Relaxed structures: TiMoPt2Ni2

Films of TiMoPt2Ni2 with (010) faces were cut to different thicknesses. Each has the bulk's composition, and bare surfaces. Indices refer to the conventional cell of the ordered crystal (Cm). The in-plane lattice was held at the bulk's, and all atoms relaxed.

The (010) surface of TiMoPt2Ni2 (Cm), 4.1 Å film, relaxed in PBEsol:
18
Lattice="7.3265 0.0003 0 -3.6582 8.0616 0 0 0 15.7333" pbc="T T F"
Pt 1.831 1.285 6.486
Pt 5.504 1.419 6.507
Ti 1.833 3.854 6.5
Ni 1.834 6.9 6.624
Ni -1.842 6.686 6.71
Mo -1.826 4.027 6.757
Ti 3.723 0.048 7.867
Ni 0.135 2.683 7.867
Ni 3.544 2.707 7.867
Pt 0.214 5.37 7.867
Pt 3.456 5.357 7.867
Mo 3.615 8.05 7.867
Mo -1.826 4.027 8.976
Ni -1.842 6.686 9.024
Ni 1.834 6.9 9.109
Pt 1.831 1.285 9.247
Pt 5.504 1.419 9.227
Ti 1.833 3.854 9.234

The (010) surface of TiMoPt2Ni2 (Cm), 5.5 Å film, relaxed in PBEsol:
24
Lattice="7.3265 0.0003 0 -3.6582 8.0616 0 0 0 17.1" pbc="T T F"
Ti 1.836 3.808 6.401
Ni 1.824 7.002 6.53
Pt 1.834 1.241 6.565
Pt 5.508 1.475 6.655
Ni -1.837 6.675 6.783
Mo -1.831 4.055 6.896
Pt 0.259 5.323 7.547
Pt 3.415 5.346 7.591
Ti 0.036 8.046 7.728
Ni 0.146 2.7 7.818
Ni 3.522 2.74 7.81
Mo 3.639 8.024 7.807
Mo 5.468 3.993 9.293
Ni -1.683 6.73 9.282
Ni 1.693 6.771 9.29
Ti 1.865 4.015 9.372
Pt 5.244 1.315 9.509
Pt 2.088 1.292 9.553
Mo -0.002 0.024 10.204
Ni -0.008 2.644 10.317
Pt 3.679 5.506 10.445
Pt 0.005 5.272 10.535
Ni 3.653 2.971 10.57
Ti 0.006 7.839 10.699

The (010) surface of TiMoPt2Ni2 (Cm), 6.8 Å film, relaxed in PBEsol:
30
Lattice="7.3265 0.0003 0 -3.6582 8.0616 0 0 0 18.4666" pbc="T T F"
Ti 1.828 3.94 6.439
Pt 1.841 1.352 6.555
Pt 5.487 1.408 6.552
Ni 1.832 6.861 6.624
Mo -1.825 4.025 6.74
Ni -1.828 6.73 6.749
Pt 0.133 5.349 7.724
Pt 3.539 5.344 7.69
Ti 0.034 8.049 7.737
Ni 0.058 2.723 7.816
Ni 3.614 2.742 7.839
Mo 3.636 8.019 7.768
Pt 1.834 1.247 9.233
Pt 5.499 1.352 9.233
Ti 1.842 3.943 9.233
Mo 5.494 4.022 9.233
Ni -1.867 6.64 9.233
Ni 1.874 6.764 9.233
Ni 3.614 2.742 10.628
Ni 0.058 2.723 10.65
Pt 0.133 5.349 10.742
Ti 0.034 8.049 10.729
Mo 3.636 8.019 10.699
Pt 3.539 5.344 10.777
Mo -1.825 4.025 11.726
Ni -1.828 6.73 11.717
Ni 1.832 6.861 11.842
Pt 1.841 1.352 11.911
Pt 5.487 1.408 11.914
Ti 1.828 3.94 12.028

The (010) surface of TiMoPt2Ni2 (Cm), 8.2 Å film, relaxed in PBEsol:
36
Lattice="7.3265 0.0003 0 -3.6582 8.0616 0 0 0 19.8333" pbc="T T F"
Ti 1.821 3.922 6.45
Pt 1.784 1.332 6.557
Pt 5.548 1.424 6.564
Ni 1.875 6.874 6.615
Mo -1.825 4.034 6.766
Ni -1.865 6.719 6.767
Ti 3.7 0.007 7.641
Pt 3.509 5.317 7.715
Pt 0.158 5.361 7.712
Ni 3.586 2.713 7.803
Mo 3.635 8.021 7.814
Ni 0.079 2.731 7.867
Mo 5.49 3.999 9.168
Ni -1.833 6.702 9.24
Ni 1.842 6.787 9.213
Pt 1.862 1.303 9.279
Pt 5.47 1.359 9.272
Ti 1.842 3.95 9.306
Ti 0.013 7.981 10.528
Ni -0.004 2.671 10.594
Ni 3.671 2.756 10.62
Pt 0.032 5.334 10.555
Pt 3.641 5.39 10.562
Mo 3.661 8.03 10.666
Mo 5.464 3.99 12.019
Ni 1.757 6.744 12.03
Ni -1.75 6.761 11.966
Pt 1.987 1.331 12.122
Pt 5.338 1.286 12.119
Ti 1.871 4.038 12.192
Mo 0.004 0.004 13.068
Ni -0.036 2.688 13.067
Ni 3.704 2.843 13.218
Pt -0.045 5.362 13.276
Pt 3.719 5.455 13.269
Ti -0.009 7.953 13.384
